Relaxed structures: LiGaTe2

Films of LiGaTe2 with (11-20) faces were cut to different thicknesses. Each has the bulk's composition, and bare surfaces. Indices refer to the conventional cell of the ordered crystal (R3m). The in-plane lattice was held at the bulk's, and all atoms relaxed.

The (11-20) surface of LiGaTe2 (R3m), 4.3 Å film, relaxed in PBEsol (GPAW):
8
Lattice="7.5587 -0.0012 0 -2.4894 7.0907 0 0 0 15.1691" pbc="T T F"
Te 4.121 2.368 5.993
Te -1.08 6.123 6.546
Ga 5.93 3.635 7.124
Li 2.434 3.826 7.495
Li 3.679 0.28 7.674
Ga 7.174 0.089 8.045
Te 0.165 2.578 8.623
Te 2.877 5.913 9.176

The (11-20) surface of LiGaTe2 (R3m), 6.5 Å film, relaxed in PBEsol (GPAW):
12
Lattice="7.5587 -0.0012 0 -2.4894 7.0907 0 0 0 17.3382" pbc="T T F"
Te 3.878 2.647 6.061
Te -1.256 6.286 6.462
Li 3.901 0.022 6.675
Ga 5.874 3.789 6.944
Te 0.061 2.648 8.669
Li 2.961 3.259 8.669
Te 2.66 5.955 8.669
Ga 4.986 6.961 8.669
Ga 5.874 3.789 10.394
Li 3.901 0.022 10.663
Te -1.256 6.286 10.876
Te 3.878 2.647 11.277

The (11-20) surface of LiGaTe2 (R3m), 8.7 Å film, relaxed in PBEsol (GPAW):
16
Lattice="7.5587 -0.0012 0 -2.4894 7.0907 0 0 0 19.5074" pbc="T T F"
Te 3.981 2.644 5.828
Te -1.267 6.249 6.598
Li 3.806 0.213 6.994
Ga 5.863 3.716 7.005
Li 2.846 3.423 8.225
Te 0.089 2.648 8.655
Ga 4.907 6.997 8.684
Te 2.589 6.014 8.92
Te 3.834 2.468 10.588
Ga 6.151 3.452 10.823
Te -1.156 6.193 10.853
Li 1.601 6.968 11.282
Ga 7.107 0.171 12.502
Li 2.561 3.759 12.514
Te -0.023 2.703 12.909
Te 2.737 6.189 13.679
